Relaxed structures: Ta2VB6

In Ta2VB6, one V atom in 4 was replaced by Fe, Nb or Mo. All runs used one cell of 36 atoms, in which the atoms and the lattice relaxed.

Fe substituting for V in Ta2VB6 (R-3m), 1 in 4, spin-polarized, relaxed in PBE:
{"group": "R-3m", "cell": {"a": 10.608, "c": 9.815}, "sites": [["B", "18g", 0, 0.1682, 0.5], ["B", "18g", 0, 0.3324, 0.5], ["B", "36i", 0.0013, 0.1664, 0.1673], ["Fe", "3a", 0, 0, 0], ["Ta", "6c", 0, 0, 0.3369], ["Ta", "18h", 0.0008, 0.5004, 0.665], ["V", "9e", 0, 0.5, 0]]}

Fe substituting for V in Ta2VB6 (R-3m), 1 in 4, spin-polarized, relaxed in r2SCAN (doubtful):
{"group": "R-3m", "cell": {"a": 10.563, "c": 9.863}, "sites": [["B", "18g", 0, 0.1682, 0.5], ["B", "18g", 0, 0.3319, 0.5], ["B", "36i", 0.0017, 0.1671, 0.1671], ["Fe", "3a", 0, 0, 0], ["Ta", "6c", 0, 0, 0.3355], ["Ta", "18h", 0.0007, 0.5004, 0.6633], ["V", "9e", 0, 0.5, 0]]}

Nb substituting for V in Ta2VB6 (R-3m), 1 in 4, relaxed in PBE:
{"group": "R-3m", "cell": {"a": 10.664, "c": 9.802}, "sites": [["B", "18g", 0, 0.1675, 0.5], ["B", "18g", 0, 0.3314, 0.5], ["B", "36i", 0.0015, 0.1685, 0.1694], ["Nb", "3a", 0, 0, 0], ["Ta", "6c", 0, 0, 0.3349], ["Ta", "18h", 0.0002, 0.5001, 0.3348], ["V", "9e", 0, 0.5, 0]]}

Nb substituting for V in Ta2VB6 (R-3m), 1 in 4, relaxed in r2SCAN:
{"group": "R-3m", "cell": {"a": 10.63, "c": 9.761}, "sites": [["B", "18g", 0, 0.1675, 0.5], ["B", "18g", 0, 0.3314, 0.5], ["B", "36i", 0.0016, 0.1686, 0.1696], ["Nb", "3a", 0, 0, 0], ["Ta", "6c", 0, 0, 0.335], ["Ta", "18h", 0.0002, 0.5001, 0.3351], ["V", "9e", 0, 0.5, 0]]}

Mo substituting for V in Ta2VB6 (R-3m), 1 in 4, relaxed in PBE:
{"group": "R-3m", "cell": {"a": 10.638, "c": 9.811}, "sites": [["B", "18g", 0, 0.1681, 0.5], ["B", "18g", 0, 0.3321, 0.5], ["B", "36i", 0.0013, 0.1676, 0.1696], ["Mo", "3a", 0, 0, 0], ["Ta", "6c", 0, 0, 0.3374], ["Ta", "18h", 0.0002, 0.5001, 0.665], ["V", "9e", 0, 0.5, 0]]}

Mo substituting for V in Ta2VB6 (R-3m), 1 in 4, relaxed in r2SCAN:
{"group": "R-3m", "cell": {"a": 10.6, "c": 9.773}, "sites": [["B", "18g", 0, 0.1681, 0.5], ["B", "18g", 0, 0.3321, 0.5], ["B", "36i", 0.0013, 0.1676, 0.1697], ["Mo", "3a", 0, 0, 0], ["Ta", "6c", 0, 0, 0.3377], ["Ta", "18h", 0.0003, 0.5001, 0.6649], ["V", "9e", 0, 0.5, 0]]}
